Crystal record: Mn5Se8 (C2/m)

This crystal was derived from Mn5O8 (C2/m) by replacing O by Se.

We optimised the atoms and lattice with plane-wave PBEsol in VASP, keeping the symmetry. We then ran r2SCAN (VASP) on the result.

Computing times, on virtual CPUs of a shared server
Method | k-points | One run
PBEsol (VASP) | 6×6×6 | 3.8 min on 16 CPUs
r2SCAN (VASP) | 6×6×6 | 10 min on 16 CPUs
One run is the wall time to compute the 13-atom cell from scratch, at fixed geometry with those k-points, plus any analysis of its bands, orbitals and charges, which differs between methods.

The density of states is a broadened average over interpolated bands, and can be 20% or more from the value at the Fermi level itself. The formation energy's elemental references include antiferromagnetic fcc Mn. Bulk Mn5Se8 was computed with one antiparallel order, which can lower its symmetry. At its relaxed geometry under PBEsol, the parallel order ends about 75 meV per magnetic atom higher, and no other order was tried.

The crystal is monoclinic (C2/m). Its primitive cell in extended XYZ format, in Å:
13
Lattice="2.8246 -5.785 0.3509 6.4302 0.3103 0.3509 -0.4293 0.254 6.0245" pbc="T T T"
Se 5.438 -3.217 5.587
Se 3.387 -2.004 1.139
Se 0.85 -0.503 5.15
Se 7.975 -4.718 1.576
Se 4.107 -0.363 4.247
Se 2.296 -3.425 4.247
Se 4.718 -4.857 2.479
Se 6.529 -1.796 2.479
Mn 6.633 -3.924 3.677
Mn 2.193 -1.297 3.05
Mn 5.527 -1.216 0.351
Mn 3.727 -4.259 0.351
Mn -0.215 0.127 3.012

Property | Method and value
Formation energy (eV/atom) | PBEsol gives −0.414
Spin moment per atom (μB) | PBEsol gives 0.17, r2SCAN gives 0.20
Volume per atom (Å³) | PBEsol gives 17.74
Density of states within 0.4 eV of E_F (states/eV per atom) | PBEsol gives 0.69, r2SCAN gives 0.51

It has no band gap in PBEsol, and the states at the Fermi level are mainly Mn d. Local-orbital PBE in the program CP2K disagrees on the volume per atom, giving 21.27 Å³.